Relaxed structures: FeNi5P

One point defect at a time was put into FeNi5P: Ni vacancy (11-fold site); P-on-Ni antisite (11-fold site). The perfect cell has 28 atoms. Its lattice was held, and the atoms relaxed.

A neutral Ni vacancy (11-fold site) in FeNi5P (P4/mmm), 28-atom cell, spin-polarized, relaxed in PBEsol:
27
Lattice="0 7.1007 0 -7.1007 0 0 3.5504 3.5504 6.1314" pbc="T T T"
Fe 0 0.016 0.003
Ni -5.352 1.775 0.019
Ni -1.749 1.775 0.019
Fe -3.55 3.547 0.012
Fe 0 3.534 0.003
Ni -5.334 5.326 0.004
Ni -1.767 5.326 0.004
Fe -3.55 7.104 0.012
Ni -3.55 1.775 1.747
Ni -3.55 5.326 1.749
Ni 0 5.326 1.737
Ni -5.343 3.537 1.75
Ni -1.758 3.537 1.75
Ni -5.343 7.115 1.75
Ni -1.758 7.115 1.75
P -1.735 1.775 3.036
P 1.735 1.775 3.036
P -1.768 5.326 3.062
P 1.768 5.326 3.062
Ni -1.77 3.546 4.38
Ni 1.77 3.546 4.38
Ni -3.55 5.326 4.378
Ni 0 5.326 4.394
Ni -1.77 7.105 4.38
Ni 1.77 7.105 4.38
Ni -3.55 8.876 4.366
Ni 0 8.876 4.405

A neutral Ni vacancy (11-fold site) in FeNi5P (P4/mmm), 28-atom cell, spin-polarized, relaxed in r2SCAN:
27
Lattice="0 7.133 0 -7.133 0 0 3.5665 3.5665 6.1626" pbc="T T T"
Fe 0 0.024 0.008
Ni -5.37 1.783 0.012
Ni -1.763 1.783 0.012
Fe 0 3.543 0.008
Fe -3.567 3.568 0.012
Ni -5.36 5.35 0.004
Ni -1.773 5.35 0.004
Fe -3.567 7.132 0.012
Ni 0 5.35 1.748
Ni -3.567 1.783 1.75
Ni -5.368 3.549 1.764
Ni -1.765 3.549 1.764
Ni -3.567 5.35 1.763
Ni -5.368 7.15 1.764
Ni -1.765 7.15 1.764
P -1.762 1.783 3.06
P 1.762 1.783 3.06
P -1.778 5.35 3.076
P 1.778 5.35 3.076
Ni -1.778 3.563 4.401
Ni 1.778 3.563 4.401
Ni -3.567 5.35 4.401
Ni 0 5.35 4.405
Ni -1.778 7.136 4.401
Ni 1.778 7.136 4.401
Ni -3.567 8.916 4.392
Ni 0 8.916 4.412

A neutral P-on-Ni antisite (11-fold site) in FeNi5P (P4/mmm), 28-atom cell, spin-polarized, relaxed in PBEsol:
28
Lattice="0 7.1007 0 -7.1007 0 0 3.5504 3.5504 6.1314" pbc="T T T"
Fe -3.55 3.535 0.042
Ni -5.313 5.326 0.044
Ni -1.788 5.326 0.044
Fe -3.55 7.116 0.042
P 0 1.775 1.191
Ni -3.55 1.775 1.815
Ni -5.378 3.512 1.775
Ni -1.723 3.512 1.775
Ni -3.55 5.326 1.767
Ni 0 5.326 1.76
Ni -5.378 7.139 1.775
Ni -1.723 7.139 1.775
P -5.317 5.326 3.065
P -1.784 5.326 3.065
P -1.758 8.876 3.139
P 1.758 8.876 3.139
Ni -1.756 3.549 4.395
Ni 1.756 3.549 4.395
Ni -3.55 5.326 4.393
Ni 0 5.326 4.356
Ni -1.756 7.102 4.395
Ni 1.756 7.102 4.395
Ni -3.55 8.876 4.395
Ni 0 8.876 4.493
Ni -1.709 5.326 6.108
Ni 1.709 5.326 6.108
Fe -3.55 7.184 6.1
Fe -3.55 10.568 6.1

A neutral P-on-Ni antisite (11-fold site) in FeNi5P (P4/mmm), 28-atom cell, spin-polarized, relaxed in r2SCAN:
28
Lattice="0 7.133 0 -7.133 0 0 3.5665 3.5665 6.1626" pbc="T T T"
Ni -5.326 5.35 0.049
Ni -1.807 5.35 0.049
Fe -3.567 3.548 0.052
Fe -3.567 7.151 0.052
P 0 1.783 1.204
Ni -3.567 1.783 1.823
Ni -5.431 3.514 1.789
Ni -1.702 3.514 1.789
Ni -3.567 5.35 1.785
Ni 0 5.35 1.774
Ni -5.431 7.185 1.789
Ni -1.702 7.185 1.789
P -5.343 5.35 3.074
P -1.79 5.35 3.074
P -1.786 8.916 3.171
P 1.786 8.916 3.171
Ni -1.755 3.57 4.415
Ni 1.755 3.57 4.415
Ni -3.567 5.35 4.404
Ni 0 5.35 4.381
Ni -1.755 7.13 4.415
Ni 1.755 7.13 4.415
Ni -3.567 8.916 4.417
Ni 0 8.916 4.518
Ni -1.73 5.35 6.131
Ni 1.73 5.35 6.131
Fe -3.567 7.236 6.1
Fe -3.567 10.597 6.1
